Cubic Hf6MoSi from first principles

Hf6MoSi was derived from V6WSi (Pm-3) by replacing V by Hf, then replacing W by Mo.

The geometry is from r2SCAN (our DFT code, 500 eV cutoff) under symmetry constraints. Values from the hybrid HSE06 (our DFT code), PBEsol (our DFT code) and the machine-learned potential PET-OMAD-S follow a separate relaxation.

Computing times, on virtual CPUs of a shared AMD EPYC server
Method | k-points | One run
r2SCAN (our DFT code) | 7×7×7 | 34 s on 1 CPU
PBEsol (our DFT code) | 7×7×7 | 30 s on 1 CPU
r2SCAN+rVV10 (VASP) | 7×7×7 | not given
MS-PBEl (VASP) | 7×7×7 | not given
HSE06 (our DFT code) | 6×6×6 | 46 s on 8 CPUs
PET-OMAD-S | n/a | under 1 s on 1 CPU
One run is the wall time to compute the 8-atom cell from scratch, at fixed geometry with those k-points, plus any analysis of its bands, orbitals and charges, which differs between methods.

HSE06 tends to make a metal's bands too wide and its moments too large, so a GGA is often nearer to measurement. The density of states is a broadened average over interpolated bands, and can be 20% or more from the value at the Fermi level itself.

The crystal is cubic, Pm-3 (No. 200), with a = 5.412 Å. Its sites are Si 1b (1/2, 1/2, 1/2); Hf 6f (0, 1/2, 0.249); Mo 1a (0, 0, 0).

Property | Method and value
Formation energy (eV/atom) | r2SCAN gives −0.017, HSE06 gives 0.047, PBEsol gives −0.063, PET-OMAD-S gives −0.105
Volume per atom (Å³) | r2SCAN gives 19.81, HSE06 gives 20.25, PBEsol gives 19.19, PET-OMAD-S gives 19.41
Bulk modulus (GPa) | PET-OMAD-S gives 117
Density of states at E_F (states/eV per atom) | r2SCAN gives 1.60, HSE06 gives 1.18, PBEsol gives 1.57
Highest phonon at Γ (cm⁻¹) | PBEsol gives 210, PET-OMAD-S gives 215

It has no band gap in r2SCAN, and the states at the Fermi level are mainly Hf d. It has none in HSE06 either.

At 0 K, r2SCAN finds a vibration that is very soft or unstable.